Relaxed structures: CaPdAlSi2

In CaPdAlSi2, one Si atom in 18 was replaced by Ga or As. All runs used one cell of 45 atoms, in which the atoms and the lattice relaxed.

CaPdAlSi2 (I-4m2), relaxed in PBEsol:
{"group": "I-4m2", "cell": {"a": 4.05, "c": 10.502}, "sites": [["Al", "2c", 0, 0.5, 0.25], ["Ca", "2a", 0, 0, 0], ["Pd", "2d", 0, 0.5, 0.75], ["Si", "4e", 0, 0, 0.3886]]}

CaPdAlSi2 (I-4m2), relaxed in HSE06:
{"group": "I-4m2", "cell": {"a": 4.09, "c": 10.503}, "sites": [["Al", "2c", 0, 0.5, 0.25], ["Ca", "2a", 0, 0, 0], ["Pd", "2d", 0, 0.5, 0.75], ["Si", "4e", 0, 0, 0.3883]]}

Ga substituting for Si in CaPdAlSi2 (I-4m2), 1 in 18, relaxed in r2SCAN:
{"group": "Imm2", "cell": {"a": 12.22, "b": 12.265, "c": 10.576}, "sites": [["Al", "2a", 0, 0, 0.5835], ["Al", "4c", 0.1666, 0.5, 0.0845], ["Al", "4d", 0, 0.3325, 0.583], ["Al", "8e", 0.1665, 0.1661, 0.0833], ["Ca", "2b", 0, 0.5, 0.334], ["Ca", "4c", 0.166, 0, 0.8323], ["Ca", "4d", 0, 0.1664, 0.3335], ["Ca", "8e", 0.1664, 0.333, 0.8342], ["Ga", "2b", 0, 0.5, 0.7215], ["Pd", "2a", 0, 0, 0.0839], ["Pd", "4c", 0.1733, 0.5, 0.5777], ["Pd", "4d", 0, 0.332, 0.0852], ["Pd", "8e", 0.1665, 0.1664, 0.5832], ["Si", "2b", 0, 0.5, 0.9483], ["Si", "4c", 0.1669, 0, 0.4455], ["Si", "4c", 0.1673, 0, 0.2224], ["Si", "4d", 0, 0.1664, 0.7215], ["Si", "4d", 0, 0.1667, 0.9449], ["Si", "8e", 0.1667, 0.3331, 0.4445], ["Si", "8e", 0.167, 0.3327, 0.2216]]}

Ga substituting for Si in CaPdAlSi2 (I-4m2), 1 in 18, relaxed in PBEsol:
{"group": "Imm2", "cell": {"a": 12.117, "b": 12.159, "c": 10.558}, "sites": [["Al", "2a", 0, 0, 0.5837], ["Al", "4c", 0.1669, 0.5, 0.0846], ["Al", "4d", 0, 0.3333, 0.5831], ["Al", "8e", 0.1665, 0.1661, 0.0832], ["Ca", "2b", 0, 0.5, 0.3336], ["Ca", "4c", 0.1661, 0, 0.8323], ["Ca", "4d", 0, 0.1664, 0.3336], ["Ca", "8e", 0.1666, 0.333, 0.8343], ["Ga", "2b", 0, 0.5, 0.7229], ["Pd", "2a", 0, 0, 0.0838], ["Pd", "4c", 0.1725, 0.5, 0.5778], ["Pd", "4d", 0, 0.3319, 0.0851], ["Pd", "8e", 0.1666, 0.1663, 0.5831], ["Si", "2b", 0, 0.5, 0.9484], ["Si", "4c", 0.1668, 0, 0.4449], ["Si", "4c", 0.1674, 0, 0.2227], ["Si", "4d", 0, 0.1667, 0.9443], ["Si", "4d", 0, 0.1668, 0.7218], ["Si", "8e", 0.1667, 0.3329, 0.4441], ["Si", "8e", 0.1671, 0.3327, 0.2221]]}

Ga substituting for Si in CaPdAlSi2 (I-4m2), 1 in 18, relaxed in HSE06:
{"group": "Imm2", "cell": {"a": 12.224, "b": 12.297, "c": 10.561}, "sites": [["Al", "2a", 0, 0, 0.5834], ["Al", "4c", 0.1666, 0.5, 0.0847], ["Al", "4d", 0, 0.3316, 0.5826], ["Al", "8e", 0.1665, 0.1661, 0.0834], ["Ca", "2b", 0, 0.5, 0.334], ["Ca", "4c", 0.1659, 0, 0.8322], ["Ca", "4d", 0, 0.1663, 0.3335], ["Ca", "8e", 0.1664, 0.3328, 0.8346], ["Ga", "2b", 0, 0.5, 0.721], ["Pd", "2a", 0, 0, 0.084], ["Pd", "4c", 0.1736, 0.5, 0.577], ["Pd", "4d", 0, 0.3319, 0.0853], ["Pd", "8e", 0.1664, 0.1664, 0.5832], ["Si", "2b", 0, 0.5, 0.9486], ["Si", "4c", 0.167, 0, 0.4456], ["Si", "4c", 0.1678, 0, 0.2226], ["Si", "4d", 0, 0.1662, 0.7217], ["Si", "4d", 0, 0.1666, 0.9449], ["Si", "8e", 0.1668, 0.333, 0.4444], ["Si", "8e", 0.1671, 0.3326, 0.2216]]}

As substituting for Si in CaPdAlSi2 (I-4m2), 1 in 18, relaxed in r2SCAN:
{"group": "Imm2", "cell": {"a": 12.263, "b": 12.312, "c": 10.52}, "sites": [["Al", "2a", 0, 0, 0.9159], ["Al", "4c", 0.1711, 0.5, 0.4207], ["Al", "4d", 0, 0.33, 0.9151], ["Al", "8e", 0.1658, 0.167, 0.4167], ["As", "2b", 0, 0.5, 0.2758], ["Ca", "2b", 0, 0.5, 0.668], ["Ca", "4c", 0.1663, 0, 0.1679], ["Ca", "4d", 0, 0.1663, 0.6668], ["Ca", "8e", 0.1662, 0.3324, 0.1659], ["Pd", "2a", 0, 0, 0.4165], ["Pd", "4c", 0.1675, 0.5, 0.9171], ["Pd", "4d", 0, 0.3225, 0.4228], ["Pd", "8e", 0.1669, 0.166, 0.9161], ["Si", "2b", 0, 0.5, 0.0455], ["Si", "4c", 0.1665, 0, 0.5543], ["Si", "4c", 0.1669, 0, 0.7771], ["Si", "4d", 0, 0.1643, 0.2767], ["Si", "4d", 0, 0.1657, 0.0546], ["Si", "8e", 0.167, 0.3334, 0.5557], ["Si", "8e", 0.1673, 0.3335, 0.7788]]}

As substituting for Si in CaPdAlSi2 (I-4m2), 1 in 18, relaxed in PBEsol:
{"group": "Imm2", "cell": {"a": 12.16, "b": 12.208, "c": 10.5}, "sites": [["Al", "2a", 0, 0, 0.916], ["Al", "4c", 0.1698, 0.5, 0.4206], ["Al", "4d", 0, 0.3296, 0.9151], ["Al", "8e", 0.1661, 0.1668, 0.4168], ["As", "2b", 0, 0.5, 0.2747], ["Ca", "2b", 0, 0.5, 0.6683], ["Ca", "4c", 0.1664, 0, 0.1676], ["Ca", "4d", 0, 0.1664, 0.6667], ["Ca", "8e", 0.1663, 0.3325, 0.1659], ["Pd", "2a", 0, 0, 0.4169], ["Pd", "4c", 0.1682, 0.5, 0.9166], ["Pd", "4d", 0, 0.3254, 0.4216], ["Pd", "8e", 0.1667, 0.1663, 0.9163], ["Si", "2b", 0, 0.5, 0.0452], ["Si", "4c", 0.1664, 0, 0.5551], ["Si", "4c", 0.1672, 0, 0.7773], ["Si", "4d", 0, 0.1647, 0.2771], ["Si", "4d", 0, 0.1655, 0.0554], ["Si", "8e", 0.167, 0.3331, 0.5559], ["Si", "8e", 0.1672, 0.3334, 0.7783]]}

As substituting for Si in CaPdAlSi2 (I-4m2), 1 in 18, relaxed in HSE06:
{"group": "Imm2", "cell": {"a": 12.28, "b": 12.33, "c": 10.501}, "sites": [["Al", "2a", 0, 0, 0.9159], ["Al", "4c", 0.171, 0.5, 0.4206], ["Al", "4d", 0, 0.3301, 0.9152], ["Al", "8e", 0.1658, 0.1671, 0.4166], ["As", "2b", 0, 0.5, 0.2758], ["Ca", "2b", 0, 0.5, 0.668], ["Ca", "4c", 0.1664, 0, 0.1679], ["Ca", "4d", 0, 0.1664, 0.6667], ["Ca", "8e", 0.1663, 0.3322, 0.1659], ["Pd", "2a", 0, 0, 0.4167], ["Pd", "4c", 0.1673, 0.5, 0.9174], ["Pd", "4d", 0, 0.3233, 0.4221], ["Pd", "8e", 0.1668, 0.166, 0.9161], ["Si", "2b", 0, 0.5, 0.0462], ["Si", "4c", 0.1665, 0, 0.5543], ["Si", "4c", 0.1669, 0, 0.7769], ["Si", "4d", 0, 0.1642, 0.2766], ["Si", "4d", 0, 0.1656, 0.0547], ["Si", "8e", 0.167, 0.3334, 0.5558], ["Si", "8e", 0.1673, 0.3335, 0.7787]]}
